Relaxed structures: Mn2CoNi5

In Mn2CoNi5, every Co atom was replaced by Fe, Pd or Pt. Each began in the structure of Mn2CoNi5, and the atoms and the lattice relaxed within its symmetry.

Mn2PtNi5 (Pmmm), held on the lattice of Mn2CoNi5, spin-polarized, relaxed in PBEsol (VASP):
{"group": "Pmmm", "cell": {"a": 3.475, "b": 3.533, "c": 6.952}, "sites": [["Mn", "2q", 0, 0, 0.2618], ["Ni", "1d", 0.5, 0, 0.5], ["Ni", "1e", 0, 0.5, 0], ["Ni", "1g", 0, 0.5, 0.5], ["Ni", "2t", 0.5, 0.5, 0.2599], ["Pt", "1b", 0.5, 0, 0]]}
